Relaxed structures: TaO2

In TaO2 at 6 GPa, every Ta atom was replaced by Ti or Hf. Each began in the structure of TaO2, and the atoms and the lattice relaxed at 6 GPa within its symmetry.

TaO2 (P42/mnm), at 6 GPa, relaxed in SCAN (VASP):
{"group": "P4_2/mnm", "cell": {"a": 4.932, "c": 2.811}, "sites": [["O", "4f", 0.2164, 0.7836, 0.5], ["Ta", "2a", 0, 0, 0]]}

TiO2 (P42/mnm), at 6 GPa, relaxed in PBEsol (VASP):
{"group": "P4_2/mnm", "cell": {"a": 4.548, "c": 2.928}, "sites": [["O", "4f", 0.1965, 0.8035, 0.5], ["Ti", "2a", 0, 0, 0]]}

TiO2 (P42/mnm), at 6 GPa, relaxed in SCAN (VASP):
{"group": "P4_2/mnm", "cell": {"a": 4.554, "c": 2.94}, "sites": [["O", "4f", 0.1964, 0.8036, 0.5], ["Ti", "2a", 0, 0, 0]]}

HfO2 (P42/mnm), at 6 GPa, relaxed in PBEsol (VASP):
{"group": "P4_2/mnm", "cell": {"a": 4.763, "c": 3.182}, "sites": [["Hf", "2a", 0, 0, 0], ["O", "4f", 0.1952, 0.8048, 0.5]]}

HfO2 (P42/mnm), at 6 GPa, relaxed in SCAN (VASP):
{"group": "P4_2/mnm", "cell": {"a": 4.754, "c": 3.177}, "sites": [["Hf", "2a", 0, 0, 0], ["O", "4f", 0.1952, 0.8048, 0.5]]}
